Computed properties of Cs2Li2SeS (P-1)

Cs2Li2SeS was modelled from CsCuSe (Cmcm) by replacing Cu by Li, then replacing 50% of the Se by S in an ordered pattern.

HSE06: hybrid DFT (VASP), gave the structure
r2SCAN: meta-GGA DFT (VASP), relaxed for itself
PET-MAD-S 1.6: machine-learned potential, relaxed for itself

Computing times, on virtual CPUs of a shared Intel Xeon server
Method | k-points | One run
HSE06 (VASP) | 2×2×2 | 5.4 min on 6 CPUs
r2SCAN (VASP) | 3×3×3 | 5.7 min on 2 CPUs
TPSS (VASP) | 3×3×3 | 7.8 min on 1 CPU
MGGAC (VASP) | 3×3×3 | 8.4 min on 1 CPU
PET-MAD-S 1.6 | n/a | under 1 s on 1 CPU
One run is the wall time to compute the 12-atom cell from scratch, at fixed geometry with those k-points, plus any analysis of its bands, orbitals and charges, which differs between methods. Semilocal runs correct the energies, forces and stresses of HSE06 (VASP) for a coarse k-mesh, and a single run's time leaves them out.

The formation energy's elemental references include the S8 molecule. The HSE06 k-mesh is coarse, which can put its gap about 0.05 eV off.

The crystal is triclinic (P-1). Its primitive cell in extended XYZ format, in Å:
12
Lattice="5.2913 -0.0299 5.3148 -5.3371 -0.0166 5.359 2.6668 -7.9114 0.0239" pbc="T T T"
Li 5.234 -0.137 5.277
Li 2.702 -7.828 5.398
Li -0.011 -0.012 2.668
Li -0.034 -0.035 8.005
Se 2.625 -6.071 1.298
Se 0.019 -1.863 4.062
S 2.599 -6.109 6.77
S -0.001 -1.872 9.264
Cs -2.652 -2.504 6.696
Cs 2.614 -2.659 6.71
Cs 5.321 -5.305 3.965
Cs -0.041 -5.447 4.024

At 0 K, PET-MAD-S 1.6 finds it unstable, with imaginary vibration at the zone centre (down to 45i cm⁻¹).

Property | Method and value
Band gap (eV) | HSE06 gives 2.97, r2SCAN gives 2.51
Formation energy (eV/atom) | HSE06 gives −1.137, r2SCAN gives −1.223, PET-MAD-S 1.6 gives −1.227
Volume per atom (Å³) | HSE06 gives 37.38, r2SCAN gives 37.17, PET-MAD-S 1.6 gives 37.12
Harmonic-mean electron mass (m_e) | r2SCAN gives 0.366

In HSE06 the gap is direct in this ordered cell; the valence edge is mainly Se p and S p; the conduction edge is mainly Cs s, Se s and S s.